Tetragonal Rb2TeBr4I2 from first principles

The starting structure is a calculated one, made by putting other elements into a structure from the Materials Project or the Crystallography Open Database and relaxing it with the learned potential PET-OMat.

VASP relaxed the cell in r2SCAN, with PBE PAW potentials (Br, Rb_sv, Te, I), a 450 eV cutoff, Gaussian smearing of 0.02 eV. A copy was also relaxed with the hybrid HSE06 (VASP) and PBEsol (GPAW).

Computing times, on virtual CPUs of a shared Intel Xeon server
Method | k-points | One run
r2SCAN (VASP) | 5×5×5 | not given
r2SCAN (GPAW) | 5×5×5 | 5.9 min on 2 CPUs
PBEsol (GPAW) | 5×5×5 | 3 min on 2 CPUs
LAK (VASP) | 5×5×5 | not given
TASK (GPAW) | 5×5×5 | 7.3 min on 2 CPUs
DSH (VASP) | 3×3×3 | not given
HSE06 (VASP) | 2×2×2 | not given
One run is the wall time to compute the 9-atom cell from scratch, at fixed geometry with those k-points, plus any analysis of its bands, orbitals and charges, which differs between methods. One run of DSH (VASP) leaves out the run for its permittivity. Semilocal runs correct the energies, forces and stresses of HSE06 (VASP) for a coarse k-mesh, and a single run's time leaves them out.

Spin-orbit coupling is left out of the properties listed below, though the crystal holds I and Te. The formation energy's elemental references include the Br2 molecule and the I2 molecule. The HSE06 k-mesh is coarse, which can put its gap about 0.05 eV off.

Property | r2SCAN | HSE06 | PBEsol
Band gap (eV) | 1.96 | 2.47 | 1.65
Formation energy (eV/atom) | −1.225 | −1.080 | −1.141
Volume per atom (Å³) | 39.03 | 40.64 | 37.05
Bulk modulus (GPa) | 11 | n/a | 11
Harmonic-mean electron mass (m_e) | 0.534 | 0.565 | 0.444
Harmonic-mean hole mass (m_e) | 1.17 | 1.18 | 1.08

In r2SCAN the gap is indirect; the valence edge is mainly I p and Br p; the conduction edge is mainly Te p and I p. Local-orbital LDA in the program SIESTA disagrees on the volume per atom, giving 32.80 Å³.

At 0 K, PBEsol finds no imaginary vibration at the zone centre.

{"space_group": "I4/m (No. 87)", "abc_angstrom": [7.787, 7.787, 11.584], "angles": [90, 90, 90], "sites": [["Br", "8h", 0.1909, 0.2931, 0], ["Rb", "4d", 0, 0.5, 0.25], ["Te", "2a", 0, 0, 0], ["I", "4e", 0, 0, 0.255]]}